Relaxed structures: HfTiCSi

Films of HfTiCSi with (010) faces were cut to different thicknesses. Each has the bulk's composition, and bare surfaces. Indices refer to the conventional cell of the ordered crystal (Pmc21). The in-plane lattice was held at the bulk's, and all atoms relaxed.

The (010) surface of HfTiCSi (Pmc21), 4.8 Å film, relaxed in PBE (GPAW):
8
Lattice="6.6395 0 0 0 3.3338 0 0 0 16.3919" pbc="T T F"
Si 6.635 1.667 6.307
Hf 2.19 0 6.609
C 6.6 0 7.721
Ti 4.493 1.667 7.652
C 3.28 0 8.671
Ti 1.174 1.667 8.74
Hf 5.51 0 9.783
Si 3.315 1.667 10.085

The (010) surface of HfTiCSi (Pmc21), 9.6 Å film, relaxed in PBE (GPAW):
16
Lattice="6.6395 0 0 0 3.3338 0 0 0 21.1976" pbc="T T F"
Si 6.584 1.667 6.4
Hf 2.114 0 6.485
Ti 4.301 1.667 7.575
C 0.06 0 7.668
C 3.09 0 8.622
Ti 1.301 1.667 8.792
Hf 5.551 0 9.725
Si 3.555 1.667 9.971
Si 0.236 1.667 11.226
Hf 2.231 0 11.473
Ti 4.621 1.667 12.405
C 6.41 0 12.575
C 3.379 0 13.529
Ti 0.982 1.667 13.623
Hf 5.434 0 14.713
Si 3.264 1.667 14.798

The (010) surface of HfTiCSi (Pmc21), 14.4 Å film, relaxed in PBE (GPAW):
24
Lattice="6.6395 0 0 0 3.3338 0 0 0 26.0033" pbc="T T F"
Si 6.595 1.667 6.37
Hf 2.125 0 6.519
Ti 4.36 1.667 7.569
C 6.632 0 7.658
C 3.06 0 8.688
Ti 1.249 1.667 8.794
Hf 5.551 0 9.781
Si 3.555 1.667 9.917
Si 0.233 1.667 11.27
Hf 2.213 0 11.359
C 6.379 0 12.413
Ti 4.526 1.667 12.373
C 3.059 0 13.591
Ti 1.206 1.667 13.63
Hf 5.532 0 14.644
Si 3.553 1.667 14.733
Si 0.235 1.667 16.087
Hf 2.232 0 16.222
Ti 4.569 1.667 17.209
C 6.379 0 17.315
C 3.312 0 18.346
Ti 1.04 1.667 18.435
Hf 5.445 0 19.484
Si 3.275 1.667 19.633
